Crystal record: ScFe2Pt9 (P4/mmm)

The starting structure is a calculated one from the Alexandria database (agm005840980).

How was it computed?
Our DFT code relaxed the cell in r2SCAN, with our DFT code's soft PAW datasets, plane waves to 500 eV, Gaussian smearing of 0.1 eV. That geometry also served for PBEsol+SOC (VASP). A copy was also relaxed with PBEsol (our DFT code).

Computing times, on virtual CPUs of a shared AMD EPYC server
Method | k-points | One run
r2SCAN (our DFT code) | 8×8×3 | 46 s on 4 CPUs
r2SCAN (VASP) | 8×8×3 | not given
PBEsol (our DFT code) | 8×8×3 | 58 s on 2 CPUs
PBEsol+SOC (VASP) | 8×8×3 | not given
r2SCAN+rVV10 (our DFT code) | 8×8×3 | 54 s on 2 CPUs
mBEEF (VASP) | 8×8×3 | not given
HSE12 (our DFT code) | 8×8×3 | 65 s on 16 CPUs
HSE06 (our DFT code) | 8×8×3 | 60 s on 16 CPUs
PBEsol+DMFT (w2dynamics) | 10×10×4 | not given
One run is the wall time to compute the 12-atom cell from scratch, at fixed geometry with those k-points, plus any analysis of its bands, orbitals and charges, which differs between methods. DMFT's k-points and times are for primitive cells, which can have fewer atoms, and one run covers its bands and all the iterations of its loop.

r2SCAN tends to overstate a metal's moments. The density of states is a broadened average over interpolated bands, and can be 20% or more from the value at the Fermi level itself. Bulk ScFe2Pt9 was computed with parallel spins. At its relaxed geometry under PBEsol, the lower of two antiparallel starts ends about 25 meV per magnetic atom lower, so the moment, gap and stability given are not the ground state's.

What does the calculation predict?
Method | Formation energy (eV/atom) | Bulk modulus (GPa) | Density of states within 0.4 eV of E_F (states/eV per atom) | Shear modulus (GPa)
r2SCAN | −0.566 | n/a | 0.68 | n/a
PBEsol | −0.463 | 247 | 0.94 | 100
PBEsol+SOC | n/a | n/a | 0.96 | n/a

The hybrid HSE12 in our DFT code disagrees on the density of states within 0.4 eV of E_F, giving 0.27 states/eV per atom. The hybrid HSE06 in our DFT code disagrees on the density of states within 0.4 eV of E_F, giving 0.36 states/eV per atom.

What is known of its stability?
At 0 K, PBEsol finds no imaginary vibration at the zone centre.

Where are the atoms?
{"space_group": "P4/mmm (No. 123)", "abc_angstrom": [3.923, 3.923, 11.746], "angles": [90, 90, 90], "sites": [["Sc", "1a", 0, 0, 0], ["Fe", "2g", 0, 0, 0.3359], ["Pt", "1c", 0.5, 0.5, 0], ["Pt", "2e", 0, 0.5, 0.5], ["Pt", "2h", 0.5, 0.5, 0.3361], ["Pt", "4i", 0, 0.5, 0.1733]]}